Orthorhombic CrNiF4 from first principles

CrNiF4 was derived from FeNiF4 (Cmmm; itself made from FeF2 by substitution) by replacing Fe by Cr.

Method
Structure relaxed by PBEsol in the program Quantum ESPRESSO. Relaxed separately: LDA+U (VASP; U = 3.5 eV on Cr d, U = 3.9 eV on Mn d, U = 4.3 eV on Fe d, U = 6.4 eV on Ni d) and the machine-learned potential PET-OMat-S.

Computing times, on virtual CPUs of a shared server
Method | k-points | One run
PBEsol (Quantum ESPRESSO) | 7×7×11 | 1.9 min on 8 CPUs
LDA+U (VASP) | 7×7×11 | not given
LAK (VASP) | 7×7×11 | not given
PET-OMat-S | n/a | under 1 s on 1 CPU
One run is the wall time to compute the 6-atom cell from scratch, at fixed geometry with those k-points, plus any analysis of its bands, orbitals and charges, which differs between methods.

A machine-learned potential finds that this structure, once disturbed, distorts and gains at least 12 meV per atom. Bulk CrNiF4 was computed with parallel spins. At its relaxed geometry under PBEsol, the lower of two antiparallel starts ends about 90 meV per magnetic atom lower, so the moment, gap and stability given are not the ground state's.

Structure
data_CrNiF4
_symmetry_space_group_name_H-M 'Cmmm'
_symmetry_Int_Tables_number 65
_cell_length_a 6.452
_cell_length_b 6.475
_cell_length_c 3.29
_cell_angle_alpha 90
_cell_angle_beta 90
_cell_angle_gamma 90
loop_
_atom_site_label
_atom_site_fract_x
_atom_site_fract_y
_atom_site_fract_z
F1 0 0.3107 0
F2 0.2009 0 0.5
Cr1 0 0.5 0.5
Ni1 0 0 0

Properties
Method | Band gap (eV) | Formation energy (eV/atom) | Spin moment per atom (μB) | Volume per atom (Å³)
PBEsol | 0.00 | −1.896 | 0.85 | 11.45
LDA+U | 1.01 | n/a | 1.00 | 11.15
PET-OMat-S | n/a | n/a | n/a | 12.42

It has no band gap in PBEsol, and the states at the Fermi level are mainly Ni d and Cr d. Local-orbital PBEsol in the program CP2K has no result, as it didn't converge within the allowed steps.

Stability
At 0 K, PET-OMat-S finds it unstable, with imaginary vibration at the zone centre (down to 267i cm⁻¹).